Relaxed structures: La2Pt4InSi3

In La2Pt4InSi3, one Si atom in 9 (4-fold site) was replaced by Zn or Ge. All runs used one cell of 30 atoms, in which the atoms and the lattice relaxed.

La2Pt4InSi3 (C222), relaxed in r2SCAN:
{"group": "C222", "cell": {"a": 6.125, "b": 6.158, "c": 10.252}, "sites": [["In", "2c", 0, 0.5, 0.5], ["La", "4k", 0.25, 0.25, 0.7551], ["Pt", "2a", 0, 0, 0], ["Pt", "2b", 0, 0.5, 0], ["Pt", "4k", 0.25, 0.25, 0.354], ["Si", "2d", 0, 0, 0.5], ["Si", "4k", 0.25, 0.25, 0.1203]]}

La2Pt4InSi3 (C222), relaxed in PBEsol:
{"group": "C222", "cell": {"a": 6.077, "b": 6.104, "c": 10.199}, "sites": [["In", "2c", 0, 0.5, 0.5], ["La", "4k", 0.25, 0.25, 0.7548], ["Pt", "2a", 0, 0, 0], ["Pt", "2b", 0, 0.5, 0], ["Pt", "4k", 0.25, 0.25, 0.3541], ["Si", "2d", 0, 0, 0.5], ["Si", "4k", 0.25, 0.25, 0.1213]]}

La2Pt4InSi3 (C222), relaxed in r2SCAN+SOC:
{"group": "C222", "cell": {"a": 6.12, "b": 6.147, "c": 10.247}, "sites": [["In", "2c", 0, 0.5, 0.5], ["La", "4k", 0.25, 0.25, 0.755], ["Pt", "2a", 0, 0, 0], ["Pt", "2b", 0, 0.5, 0], ["Pt", "4k", 0.25, 0.25, 0.3543], ["Si", "2d", 0, 0, 0.5], ["Si", "4k", 0.25, 0.25, 0.1208]]}

Zn substituting for Si (4-fold site) in La2Pt4InSi3 (C222), 1 in 9, relaxed in r2SCAN:
{"group": "C222", "cell": {"a": 6.176, "b": 18.288, "c": 10.321}, "sites": [["In", "2c", 0, 0.5, 0.5], ["In", "4h", 0, 0.1595, 0.5], ["La", "4k", 0.25, 0.25, 0.7507], ["La", "8l", 0.2489, 0.0825, 0.242], ["Pt", "2a", 0, 0, 0], ["Pt", "2b", 0, 0.5, 0], ["Pt", "4g", 0, 0.1782, 0], ["Pt", "4g", 0, 0.34, 0], ["Pt", "4k", 0.25, 0.25, 0.3618], ["Pt", "8l", 0.2316, 0.4132, 0.6553], ["Si", "4h", 0, 0.3317, 0.5], ["Si", "4k", 0.25, 0.25, 0.1282], ["Si", "8l", 0.2367, 0.0854, 0.8838], ["Zn", "2d", 0, 0, 0.5]]}

Zn substituting for Si (4-fold site) in La2Pt4InSi3 (C222), 1 in 9, relaxed in PBEsol:
{"group": "C222", "cell": {"a": 6.12, "b": 18.128, "c": 10.278}, "sites": [["In", "2c", 0, 0.5, 0.5], ["In", "4h", 0, 0.1591, 0.5], ["La", "4k", 0.25, 0.25, 0.75], ["La", "8l", 0.2487, 0.0824, 0.242], ["Pt", "2a", 0, 0, 0], ["Pt", "2b", 0, 0.5, 0], ["Pt", "4g", 0, 0.1775, 0], ["Pt", "4g", 0, 0.3387, 0], ["Pt", "4k", 0.25, 0.25, 0.3625], ["Pt", "8l", 0.2311, 0.4133, 0.6555], ["Si", "4h", 0, 0.332, 0.5], ["Si", "4k", 0.25, 0.25, 0.1297], ["Si", "8l", 0.2371, 0.0855, 0.8833], ["Zn", "2d", 0, 0, 0.5]]}

Ge substituting for Si (4-fold site) in La2Pt4InSi3 (C222), 1 in 9, relaxed in r2SCAN:
{"group": "C222", "cell": {"a": 6.171, "b": 18.373, "c": 10.281}, "sites": [["Ge", "2d", 0, 0, 0.5], ["In", "2c", 0, 0.5, 0.5], ["In", "4h", 0, 0.1649, 0.5], ["La", "4k", 0.25, 0.25, 0.754], ["La", "8l", 0.2494, 0.083, 0.2434], ["Pt", "2a", 0, 0, 0], ["Pt", "2b", 0, 0.5, 0], ["Pt", "4g", 0, 0.175, 0], ["Pt", "4g", 0, 0.3395, 0], ["Pt", "4k", 0.25, 0.25, 0.3569], ["Pt", "8l", 0.2386, 0.4136, 0.6504], ["Si", "4h", 0, 0.3327, 0.5], ["Si", "4k", 0.25, 0.25, 0.1234], ["Si", "8l", 0.2397, 0.0843, 0.8821]]}

Ge substituting for Si (4-fold site) in La2Pt4InSi3 (C222), 1 in 9, relaxed in PBEsol:
{"group": "C222", "cell": {"a": 6.113, "b": 18.242, "c": 10.23}, "sites": [["Ge", "2d", 0, 0, 0.5], ["In", "2c", 0, 0.5, 0.5], ["In", "4h", 0, 0.1648, 0.5], ["La", "4k", 0.25, 0.25, 0.7536], ["La", "8l", 0.2493, 0.083, 0.2434], ["Pt", "2a", 0, 0, 0], ["Pt", "2b", 0, 0.5, 0], ["Pt", "4g", 0, 0.1734, 0], ["Pt", "4g", 0, 0.3375, 0], ["Pt", "4k", 0.25, 0.25, 0.357], ["Pt", "8l", 0.2388, 0.4137, 0.6502], ["Si", "4h", 0, 0.3327, 0.5], ["Si", "4k", 0.25, 0.25, 0.1242], ["Si", "8l", 0.2416, 0.0842, 0.8813]]}

Ge substituting for Si (4-fold site) in La2Pt4InSi3 (C222), 1 in 9, relaxed in r2SCAN+SOC:
{"group": "C222", "cell": {"a": 6.167, "b": 18.317, "c": 10.288}, "sites": [["Ge", "2d", 0, 0, 0.5], ["In", "2c", 0, 0.5, 0.5], ["In", "4h", 0, 0.1648, 0.5], ["La", "4k", 0.25, 0.25, 0.7538], ["La", "8l", 0.2494, 0.083, 0.2433], ["Pt", "2a", 0, 0, 0], ["Pt", "2b", 0, 0.5, 0], ["Pt", "4g", 0, 0.1755, 0], ["Pt", "4g", 0, 0.3396, 0], ["Pt", "4k", 0.25, 0.25, 0.3573], ["Pt", "8l", 0.2389, 0.4138, 0.6501], ["Si", "4h", 0, 0.3328, 0.5], ["Si", "4k", 0.25, 0.25, 0.1244], ["Si", "8l", 0.2394, 0.0844, 0.8815]]}
